Relaxed structures: Si2N2O

In Si2N2O, every Si atom was replaced by Ti or Ge. Each began in the structure of Si2N2O, and the atoms and the lattice relaxed within its symmetry.

Si2N2O (Cmc21), relaxed in GAM (VASP):
{"group": "Cmc2_1", "cell": {"a": 8.882, "b": 5.503, "c": 4.868}, "sites": [["N", "8b", 0.2207, 0.1229, 0.8427], ["O", "4a", 0, 0.2067, 0.4536], ["Si", "8b", 0.1777, 0.15, 0.5]]}

Ti2N2O (Cmc21), relaxed in GAM (VASP):
{"group": "Cmc2_1", "cell": {"a": 10.065, "b": 6.067, "c": 5.46}, "sites": [["N", "8b", 0.226, 0.1131, 0.8359], ["O", "4a", 0, 0.1952, 0.4678], ["Ti", "8b", 0.1785, 0.1535, 0.4996]]}

Ti2N2O (Cmc21), relaxed in LDA (GPAW):
{"group": "Cmc2_1", "cell": {"a": 9.947, "b": 5.923, "c": 5.393}, "sites": [["N", "8b", 0.2277, 0.1074, 0.834], ["O", "4a", 0, 0.1962, 0.4698], ["Ti", "8b", 0.1785, 0.158, 0.5006]]}

Ge2N2O (Cmc21), relaxed in GAM (VASP):
{"group": "Cmc2_1", "cell": {"a": 9.418, "b": 5.835, "c": 5.181}, "sites": [["Ge", "8b", 0.1763, 0.153, 0.5044], ["N", "8b", 0.2122, 0.1261, 0.8506], ["O", "4a", 0, 0.2345, 0.4291]]}
